Relaxed structures: NaAgB2H8

In NaAgB2H8, every Na atom was replaced by K or Cu. Each began in the structure of NaAgB2H8, and the atoms and the lattice relaxed within its symmetry.

CuAgB2H8 (P3m1), held on the lattice of NaAgB2H8, relaxed in PBEsol (GPAW):
{"group": "P3m1", "cell": {"a": 4.35, "c": 8.086}, "sites": [["Ag", "1c", "2/3", "1/3", 0.5954], ["B", "1b", "1/3", "2/3", 0.5141], ["B", "1c", "2/3", "1/3", 0.0529], ["Cu", "1b", "1/3", "2/3", 0.1315], ["H", "1b", "1/3", "2/3", 0.3593], ["H", "1c", "2/3", "1/3", 0.8996], ["H", "3d", 0.1765, 0.3531, 0.5688], ["H", "3d", 0.3532, 0.1766, 0.1102]]}
